Relaxed structures: Sn2Pb3Se2Te3

A uniaxial stress strained Sn2Pb3Se2Te3 along [1-100]. Positive strain is tensile. The atoms and the rest of the lattice relaxed, so that the only stress is the imposed one.

Sn2Pb3Se2Te3 (R3m), relaxed in PBEsol0 (our DFT code):
{"group": "R3m", "cell": {"a": 4.41, "c": 54.034}, "sites": [["Pb", "3a", 0, 0, 0.003], ["Pb", "3a", 0, 0, 0.2019], ["Pb", "3a", 0, 0, 0.5982], ["Se", "3a", 0, 0, 0.7016], ["Se", "3a", 0, 0, 0.9003], ["Sn", "3a", 0, 0, 0.3975], ["Sn", "3a", 0, 0, 0.7988], ["Te", "3a", 0, 0, 0.0984], ["Te", "3a", 0, 0, 0.3009], ["Te", "3a", 0, 0, 0.4994]]}

Sn2Pb3Se2Te3 (R3m), relaxed in LDA (CP2K):
{"group": "R3m", "cell": {"a": 4.364, "c": 53.406}, "sites": [["Pb", "3a", 0, 0, 0.4023], ["Pb", "3a", 0, 0, 0.7979], ["Pb", "3a", 0, 0, 0.9977], ["Se", "3a", 0, 0, 0.0992], ["Se", "3a", 0, 0, 0.2985], ["Sn", "3a", 0, 0, 0.2012], ["Sn", "3a", 0, 0, 0.6033], ["Te", "3a", 0, 0, 0.4996], ["Te", "3a", 0, 0, 0.699], ["Te", "3a", 0, 0, 0.9013]]}

Sn2Pb3Se2Te3 (R3m), -0.8% uniaxial strain along [1-100], relaxed in r2SCAN (our DFT code):
{"group": "Cm", "cell": {"a": 7.682, "b": 4.483, "c": 18.507, "beta": 98.21}, "sites": [["Pb", "2a", 0.2983, 0.5, 0.3944], ["Pb", "2a", 0.4015, 0, 0.2056], ["Pb", "2a", 0.4969, 0.5, 0.9909], ["Se", "2a", 0.1004, 0, 0.2992], ["Se", "2a", 0.2991, 0, 0.8949], ["Sn", "2a", 0.1008, 0.5, 0.8074], ["Sn", "2a", 0.2005, 0, 0.6038], ["Te", "2a", 0.0011, 0.5, 0.5019], ["Te", "2a", 0.1997, 0.5, 0.0973], ["Te", "2a", 0.4017, 0.5, 0.7046]]}

Sn2Pb3Se2Te3 (R3m), -0.8% uniaxial strain along [1-100], relaxed in PBEsol (our DFT code):
{"group": "Cm", "cell": {"a": 7.585, "b": 4.423, "c": 18.265, "beta": 98.22}, "sites": [["Pb", "2a", 0.2982, 0.5, 0.394], ["Pb", "2a", 0.4018, 0, 0.2055], ["Pb", "2a", 0.497, 0.5, 0.9906], ["Se", "2a", 0.0998, 0, 0.2992], ["Se", "2a", 0.2985, 0, 0.8949], ["Sn", "2a", 0.1021, 0.5, 0.8078], ["Sn", "2a", 0.2011, 0, 0.6038], ["Te", "2a", 0.0007, 0.5, 0.5019], ["Te", "2a", 0.1992, 0.5, 0.0973], ["Te", "2a", 0.4016, 0.5, 0.7049]]}

Sn2Pb3Se2Te3 (R3m), -0.8% uniaxial strain along [1-100], relaxed in HSE06 (our DFT code):
{"group": "Cm", "cell": {"a": 7.664, "b": 4.472, "c": 18.487, "beta": 98.2}, "sites": [["Pb", "2a", 0.298, 0.5, 0.3946], ["Pb", "2a", 0.4013, 0, 0.2054], ["Pb", "2a", 0.4966, 0.5, 0.9911], ["Se", "2a", 0.1011, 0, 0.2993], ["Se", "2a", 0.2998, 0, 0.8951], ["Sn", "2a", 0.0995, 0.5, 0.8072], ["Sn", "2a", 0.1997, 0, 0.6036], ["Te", "2a", 0.0017, 0.5, 0.502], ["Te", "2a", 0.2003, 0.5, 0.0974], ["Te", "2a", 0.4021, 0.5, 0.7044]]}

Sn2Pb3Se2Te3 (R3m), -0.8% uniaxial strain along [1-100], relaxed in PBEsol0 (our DFT code):
{"group": "Cm", "cell": {"a": 7.575, "b": 4.419, "c": 18.26, "beta": 98.21}, "sites": [["Pb", "2a", 0.2981, 0.5, 0.3945], ["Pb", "2a", 0.4015, 0, 0.2056], ["Pb", "2a", 0.4967, 0.5, 0.9911], ["Se", "2a", 0.1007, 0, 0.299], ["Se", "2a", 0.2995, 0, 0.8951], ["Sn", "2a", 0.1003, 0.5, 0.8076], ["Sn", "2a", 0.2, 0, 0.6037], ["Te", "2a", 0.0013, 0.5, 0.5016], ["Te", "2a", 0.2, 0.5, 0.0973], ["Te", "2a", 0.4019, 0.5, 0.7045]]}

Sn2Pb3Se2Te3 (R3m), -0.8% uniaxial strain along [1-100], relaxed in LDA (CP2K):
{"group": "Cm", "cell": {"a": 7.5, "b": 4.371, "c": 18.054, "beta": 98.21}, "sites": [["Pb", "2a", 0.2982, 0.5, 0.3944], ["Pb", "2a", 0.4022, 0, 0.2074], ["Pb", "2a", 0.4978, 0.5, 0.9936], ["Se", "2a", 0.0992, 0, 0.2969], ["Se", "2a", 0.2987, 0, 0.8949], ["Sn", "2a", 0.1026, 0.5, 0.8102], ["Sn", "2a", 0.201, 0, 0.6042], ["Te", "2a", 0.1991, 0.5, 0.0965], ["Te", "2a", 0.4013, 0.5, 0.7036], ["Te", "2a", 0.4997, 0, 0.4984]]}

Sn2Pb3Se2Te3 (R3m), -1.6% uniaxial strain along [1-100], relaxed in r2SCAN (our DFT code):
{"group": "Cm", "cell": {"a": 7.62, "b": 4.491, "c": 18.573, "beta": 98.38}, "sites": [["Pb", "2a", 0.2986, 0.5, 0.3946], ["Pb", "2a", 0.4014, 0, 0.2056], ["Pb", "2a", 0.4971, 0.5, 0.9911], ["Se", "2a", 0.1005, 0, 0.2991], ["Se", "2a", 0.2993, 0, 0.8948], ["Sn", "2a", 0.1, 0.5, 0.8074], ["Sn", "2a", 0.2003, 0, 0.6039], ["Te", "2a", 0.0012, 0.5, 0.5018], ["Te", "2a", 0.1999, 0.5, 0.0972], ["Te", "2a", 0.4017, 0.5, 0.7045]]}

Sn2Pb3Se2Te3 (R3m), -1.6% uniaxial strain along [1-100], relaxed in PBEsol (our DFT code):
{"group": "Cm", "cell": {"a": 7.524, "b": 4.432, "c": 18.333, "beta": 98.4}, "sites": [["Pb", "2a", 0.2985, 0.5, 0.3941], ["Pb", "2a", 0.4017, 0, 0.2055], ["Pb", "2a", 0.4971, 0.5, 0.9907], ["Se", "2a", 0.0999, 0, 0.2992], ["Se", "2a", 0.2986, 0, 0.8949], ["Sn", "2a", 0.1017, 0.5, 0.8077], ["Sn", "2a", 0.201, 0, 0.6038], ["Te", "2a", 0.0007, 0.5, 0.502], ["Te", "2a", 0.1993, 0.5, 0.0972], ["Te", "2a", 0.4015, 0.5, 0.7049]]}

Sn2Pb3Se2Te3 (R3m), -1.6% uniaxial strain along [1-100], relaxed in HSE06 (our DFT code):
{"group": "Cm", "cell": {"a": 7.602, "b": 4.48, "c": 18.552, "beta": 98.36}, "sites": [["Pb", "2a", 0.2985, 0.5, 0.3949], ["Pb", "2a", 0.4012, 0, 0.2056], ["Pb", "2a", 0.4969, 0.5, 0.9913], ["Se", "2a", 0.101, 0, 0.299], ["Se", "2a", 0.2999, 0, 0.8948], ["Sn", "2a", 0.0989, 0.5, 0.8073], ["Sn", "2a", 0.1997, 0, 0.6038], ["Te", "2a", 0.0017, 0.5, 0.5018], ["Te", "2a", 0.2003, 0.5, 0.0972], ["Te", "2a", 0.4019, 0.5, 0.7042]]}

Sn2Pb3Se2Te3 (R3m), -1.6% uniaxial strain along [1-100], relaxed in PBEsol0 (our DFT code):
{"group": "Cm", "cell": {"a": 7.514, "b": 4.427, "c": 18.327, "beta": 98.39}, "sites": [["Pb", "2a", 0.2985, 0.5, 0.3947], ["Pb", "2a", 0.4014, 0, 0.2057], ["Pb", "2a", 0.497, 0.5, 0.9913], ["Se", "2a", 0.1006, 0, 0.2988], ["Se", "2a", 0.2995, 0, 0.8948], ["Sn", "2a", 0.0998, 0.5, 0.8077], ["Sn", "2a", 0.2, 0, 0.6039], ["Te", "2a", 0.0013, 0.5, 0.5015], ["Te", "2a", 0.2001, 0.5, 0.0971], ["Te", "2a", 0.4018, 0.5, 0.7043]]}

Sn2Pb3Se2Te3 (R3m), -1.6% uniaxial strain along [1-100], relaxed in LDA (CP2K):
{"group": "Cm", "cell": {"a": 7.44, "b": 4.381, "c": 18.112, "beta": 98.39}, "sites": [["Pb", "2a", 0.2979, 0.5, 0.3933], ["Pb", "2a", 0.4017, 0, 0.2065], ["Pb", "2a", 0.4976, 0.5, 0.9929], ["Se", "2a", 0.0997, 0, 0.2978], ["Se", "2a", 0.2994, 0, 0.896], ["Sn", "2a", 0.102, 0.5, 0.8095], ["Sn", "2a", 0.2006, 0, 0.6033], ["Te", "2a", 0.1996, 0.5, 0.0973], ["Te", "2a", 0.4016, 0.5, 0.7044], ["Te", "2a", 0.4999, 0, 0.4991]]}

Sn2Pb3Se2Te3 (R3m), -2.4% uniaxial strain along [1-100], relaxed in r2SCAN (our DFT code):
{"group": "Cm", "cell": {"a": 7.558, "b": 4.5, "c": 18.639, "beta": 98.55}, "sites": [["Pb", "2a", 0.299, 0.5, 0.3947], ["Pb", "2a", 0.4014, 0, 0.2057], ["Pb", "2a", 0.4974, 0.5, 0.9912], ["Se", "2a", 0.1004, 0, 0.299], ["Se", "2a", 0.2994, 0, 0.8946], ["Sn", "2a", 0.0995, 0.5, 0.8074], ["Sn", "2a", 0.2002, 0, 0.6039], ["Te", "2a", 0.0012, 0.5, 0.5018], ["Te", "2a", 0.1999, 0.5, 0.0971], ["Te", "2a", 0.4015, 0.5, 0.7044]]}

Sn2Pb3Se2Te3 (R3m), -2.4% uniaxial strain along [1-100], relaxed in PBEsol (our DFT code):
{"group": "Cm", "cell": {"a": 7.463, "b": 4.441, "c": 18.4, "beta": 98.6}, "sites": [["Pb", "2a", 0.2987, 0.5, 0.3942], ["Pb", "2a", 0.4016, 0, 0.2055], ["Pb", "2a", 0.4973, 0.5, 0.9907], ["Se", "2a", 0.0999, 0, 0.2992], ["Se", "2a", 0.2987, 0, 0.8948], ["Sn", "2a", 0.1014, 0.5, 0.8077], ["Sn", "2a", 0.201, 0, 0.6038], ["Te", "2a", 0.0007, 0.5, 0.502], ["Te", "2a", 0.1993, 0.5, 0.0972], ["Te", "2a", 0.4014, 0.5, 0.7049]]}

Sn2Pb3Se2Te3 (R3m), -2.4% uniaxial strain along [1-100], relaxed in HSE06 (our DFT code):
{"group": "Cm", "cell": {"a": 7.54, "b": 4.489, "c": 18.62, "beta": 98.54}, "sites": [["Pb", "2a", 0.2991, 0.5, 0.3952], ["Pb", "2a", 0.4012, 0, 0.2058], ["Pb", "2a", 0.4972, 0.5, 0.9916], ["Se", "2a", 0.1008, 0, 0.2988], ["Se", "2a", 0.2998, 0, 0.8945], ["Sn", "2a", 0.0986, 0.5, 0.8074], ["Sn", "2a", 0.1998, 0, 0.604], ["Te", "2a", 0.0016, 0.5, 0.5016], ["Te", "2a", 0.2003, 0.5, 0.097], ["Te", "2a", 0.4017, 0.5, 0.7039]]}

Sn2Pb3Se2Te3 (R3m), -2.4% uniaxial strain along [1-100], relaxed in PBEsol0 (our DFT code):
{"group": "Cm", "cell": {"a": 7.453, "b": 4.436, "c": 18.396, "beta": 98.57}, "sites": [["Pb", "2a", 0.299, 0.5, 0.395], ["Pb", "2a", 0.4014, 0, 0.2059], ["Pb", "2a", 0.4973, 0.5, 0.9916], ["Se", "2a", 0.1005, 0, 0.2987], ["Se", "2a", 0.2995, 0, 0.8946], ["Sn", "2a", 0.0995, 0.5, 0.8078], ["Sn", "2a", 0.2001, 0, 0.604], ["Te", "2a", 0.0012, 0.5, 0.5014], ["Te", "2a", 0.2, 0.5, 0.0969], ["Te", "2a", 0.4016, 0.5, 0.7042]]}

Sn2Pb3Se2Te3 (R3m), -2.4% uniaxial strain along [1-100], relaxed in LDA (CP2K):
{"group": "Cm", "cell": {"a": 7.379, "b": 4.389, "c": 18.179, "beta": 98.57}, "sites": [["Pb", "2a", 0.2982, 0.5, 0.3935], ["Pb", "2a", 0.4016, 0, 0.2065], ["Pb", "2a", 0.4979, 0.5, 0.993], ["Se", "2a", 0.0995, 0, 0.2977], ["Se", "2a", 0.2994, 0, 0.8959], ["Sn", "2a", 0.1019, 0.5, 0.8095], ["Sn", "2a", 0.2006, 0, 0.6034], ["Te", "2a", 0.1996, 0.5, 0.0973], ["Te", "2a", 0.4015, 0.5, 0.7043], ["Te", "2a", 0.4998, 0, 0.4991]]}

Sn2Pb3Se2Te3 (R3m), -2.4% uniaxial strain along [1-100], other dimensions held, relaxed in r2SCAN (our DFT code):
{"group": "Cm", "cell": {"a": 7.558, "b": 4.471, "c": 18.57, "beta": 97.8}, "sites": [["Pb", "2a", 0.0025, 0, 0.009], ["Pb", "2a", 0.0985, 0.5, 0.7944], ["Pb", "2a", 0.2006, 0, 0.6054], ["Se", "2a", 0.2012, 0.5, 0.1053], ["Se", "2a", 0.3996, 0.5, 0.7008], ["Sn", "2a", 0.2994, 0.5, 0.3962], ["Sn", "2a", 0.4004, 0, 0.1927], ["Te", "2a", 0.0987, 0, 0.2954], ["Te", "2a", 0.3004, 0, 0.9028], ["Te", "2a", 0.4986, 0, 0.498]]}

Sn2Pb3Se2Te3 (R3m), -2.4% uniaxial strain along [1-100], other dimensions held, relaxed in PBEsol (our DFT code):
{"group": "Cm", "cell": {"a": 7.463, "b": 4.415, "c": 18.189, "beta": 97.86}, "sites": [["Pb", "2a", 0.0028, 0, 0.0095], ["Pb", "2a", 0.0984, 0.5, 0.7945], ["Pb", "2a", 0.2011, 0, 0.6059], ["Se", "2a", 0.2017, 0.5, 0.1052], ["Se", "2a", 0.4001, 0.5, 0.7007], ["Sn", "2a", 0.2988, 0.5, 0.3962], ["Sn", "2a", 0.3988, 0, 0.1923], ["Te", "2a", 0.0986, 0, 0.295], ["Te", "2a", 0.3008, 0, 0.9028], ["Te", "2a", 0.4989, 0, 0.498]]}

Sn2Pb3Se2Te3 (R3m), -2.4% uniaxial strain along [1-100], other dimensions held, relaxed in HSE06 (our DFT code):
{"group": "Cm", "cell": {"a": 7.54, "b": 4.46, "c": 18.528, "beta": 97.8}, "sites": [["Pb", "2a", 0.0026, 0, 0.0089], ["Pb", "2a", 0.0987, 0.5, 0.7945], ["Pb", "2a", 0.2006, 0, 0.6052], ["Se", "2a", 0.2009, 0.5, 0.1051], ["Se", "2a", 0.3994, 0.5, 0.7008], ["Sn", "2a", 0.2997, 0.5, 0.3963], ["Sn", "2a", 0.4009, 0, 0.1928], ["Te", "2a", 0.0987, 0, 0.2956], ["Te", "2a", 0.3002, 0, 0.9027], ["Te", "2a", 0.4984, 0, 0.498]]}

Sn2Pb3Se2Te3 (R3m), -2.4% uniaxial strain along [1-100], other dimensions held, relaxed in PBEsol0 (our DFT code):
{"group": "Cm", "cell": {"a": 7.453, "b": 4.409, "c": 18.235, "beta": 97.83}, "sites": [["Pb", "2a", 0.0026, 0, 0.009], ["Pb", "2a", 0.0985, 0.5, 0.7944], ["Pb", "2a", 0.2007, 0, 0.6055], ["Se", "2a", 0.2011, 0.5, 0.1051], ["Se", "2a", 0.3997, 0.5, 0.7009], ["Sn", "2a", 0.2994, 0.5, 0.3962], ["Sn", "2a", 0.4002, 0, 0.1925], ["Te", "2a", 0.0987, 0, 0.2954], ["Te", "2a", 0.3004, 0, 0.9028], ["Te", "2a", 0.4987, 0, 0.4983]]}

Sn2Pb3Se2Te3 (R3m), -2.4% uniaxial strain along [1-100], other dimensions held, relaxed in LDA (CP2K):
{"group": "Cm", "cell": {"a": 7.379, "b": 4.365, "c": 17.976, "beta": 97.86}, "sites": [["Pb", "2a", 0.0019, 0, 0.0076], ["Pb", "2a", 0.0981, 0.5, 0.7939], ["Pb", "2a", 0.2014, 0, 0.607], ["Se", "2a", 0.2011, 0.5, 0.1037], ["Se", "2a", 0.4006, 0.5, 0.7018], ["Sn", "2a", 0.2992, 0.5, 0.397], ["Sn", "2a", 0.3982, 0, 0.1908], ["Te", "2a", 0, 0.5, 0.5005], ["Te", "2a", 0.0988, 0, 0.2953], ["Te", "2a", 0.3007, 0, 0.9024]]}
